Relaxed structures: TaWTe8

A uniaxial stress strained TaWTe8 along [001]. Positive strain is tensile. The atoms and the rest of the lattice relaxed, so that the only stress is the imposed one.

TaWTe8 (P422), unstable to distortion according to a learned potential, relaxed in PBE (GPAW):
{"group": "P422", "cell": {"a": 6.618, "c": 6.87}, "sites": [["Ta", "1b", 0, 0, 0.5], ["Te", "8p", 0.1399, 0.3172, 0.2445], ["W", "1a", 0, 0, 0]]}

TaWTe8 (P422), -0.5% uniaxial strain along [001], relaxed in PBE (GPAW):
{"group": "P422", "cell": {"a": 6.622, "c": 6.836}, "sites": [["Ta", "1b", 0, 0, 0.5], ["Te", "8p", 0.14, 0.3176, 0.2445], ["W", "1a", 0, 0, 0]]}

TaWTe8 (P422), -1% uniaxial strain along [001], relaxed in PBE (GPAW):
{"group": "P422", "cell": {"a": 6.627, "c": 6.802}, "sites": [["Ta", "1b", 0, 0, 0.5], ["Te", "8p", 0.1401, 0.3179, 0.2445], ["W", "1a", 0, 0, 0]]}

TaWTe8 (P422), -1.5% uniaxial strain along [001], relaxed in PBE (GPAW):
{"group": "P422", "cell": {"a": 6.631, "c": 6.767}, "sites": [["Ta", "1b", 0, 0, 0.5], ["Te", "8p", 0.1402, 0.3183, 0.2446], ["W", "1a", 0, 0, 0]]}

TaWTe8 (P422), -1.5% uniaxial strain along [001], other dimensions held, relaxed in PBE (GPAW):
{"group": "P422", "cell": {"a": 6.618, "c": 6.767}, "sites": [["Ta", "1b", 0, 0, 0.5], ["Te", "8p", 0.1408, 0.3187, 0.2446], ["W", "1a", 0, 0, 0]]}
